Relaxed structures: Cr

The amount of Co in Cr was varied, by putting it in place of one Cr atom in cells of 32, 16 and 8 atoms. In each cell the atoms and the lattice relaxed.

Cr (Im-3m), relaxed in PBEsol (our DFT code):
{"group": "Im-3m", "cell": {"a": 2.815}, "sites": [["Cr", "2a", 0, 0, 0]]}

Cr (Im-3m), relaxed in vdW-DF-C09 (SIESTA):
{"group": "Im-3m", "cell": {"a": 2.818}, "sites": [["Cr", "2a", 0, 0, 0]]}

Co substituting for Cr in Cr (Im-3m), 3.12% Co, spin-polarized, relaxed in PBEsol (our DFT code):
{"group": "Fm-3m", "cell": {"a": 11.263}, "sites": [["Co", "4a", 0, 0, 0], ["Cr", "4b", 0, 0, 0.5], ["Cr", "8c", 0.25, 0.25, 0.25], ["Cr", "24d", 0, 0.25, 0.25], ["Cr", "24e", 0, 0, 0.2476], ["Cr", "32f", 0.1248, 0.1248, 0.3752], ["Cr", "32f", 0.126, 0.126, 0.126]]}

Co substituting for Cr in Cr (Im-3m), 3.12% Co, spin-polarized, relaxed in r2SCAN (VASP) (doubtful):
{"group": "Fm-3m", "cell": {"a": 11.826}, "sites": [["Co", "4a", 0, 0, 0], ["Cr", "4b", 0, 0, 0.5], ["Cr", "8c", 0.25, 0.25, 0.25], ["Cr", "24d", 0, 0.25, 0.25], ["Cr", "24e", 0, 0, 0.2484], ["Cr", "32f", 0.1247, 0.1247, 0.1247], ["Cr", "32f", 0.1249, 0.1249, 0.3751]]}

Co substituting for Cr in Cr (Im-3m), 6.25% Co, spin-polarized, relaxed in PBEsol (our DFT code) (doubtful):
{"group": "Pm-3m", "cell": {"a": 5.631}, "sites": [["Co", "1a", 0, 0, 0], ["Cr", "1b", 0.5, 0.5, 0.5], ["Cr", "3c", 0, 0.5, 0.5], ["Cr", "3d", 0, 0, 0.5], ["Cr", "8g", 0.2516, 0.2516, 0.2516]]}

Co substituting for Cr in Cr (Im-3m), 6.25% Co, spin-polarized, relaxed in r2SCAN (VASP):
{"group": "Pm-3m", "cell": {"a": 5.639}, "sites": [["Co", "1a", 0, 0, 0], ["Cr", "1b", 0.5, 0.5, 0.5], ["Cr", "3c", 0, 0.5, 0.5], ["Cr", "3d", 0, 0, 0.5], ["Cr", "8g", 0.2514, 0.2514, 0.2514]]}

Co substituting for Cr in Cr (Im-3m), 12.5% Co, spin-polarized, relaxed in PBEsol (our DFT code) (doubtful):
{"group": "Im-3m", "cell": {"a": 5.633}, "sites": [["Co", "2a", 0, 0, 0], ["Cr", "6b", 0, 0, 0.5], ["Cr", "8c", 0.25, 0.25, 0.25]]}

Co substituting for Cr in Cr (Im-3m), 12.5% Co, spin-polarized, relaxed in LDA (GPAW):
{"group": "Im-3m", "cell": {"a": 5.57}, "sites": [["Co", "2a", 0, 0, 0], ["Cr", "6b", 0, 0, 0.5], ["Cr", "8c", 0.25, 0.25, 0.25]]}

Co substituting for Cr in Cr (Im-3m), 12.5% Co, spin-polarized, relaxed in r2SCAN (VASP) (doubtful):
{"group": "Im-3m", "cell": {"a": 5.639}, "sites": [["Co", "2a", 0, 0, 0], ["Cr", "6b", 0, 0, 0.5], ["Cr", "8c", 0.25, 0.25, 0.25]]}

Co substituting for Cr in Cr (Im-3m), 12.5% Co, spin-polarized, relaxed in vdW-DF-C09 (SIESTA) (doubtful):
{"group": "Im-3m", "cell": {"a": 5.638}, "sites": [["Co", "2a", 0, 0, 0], ["Cr", "6b", 0, 0, 0.5], ["Cr", "8c", 0.25, 0.25, 0.25]]}
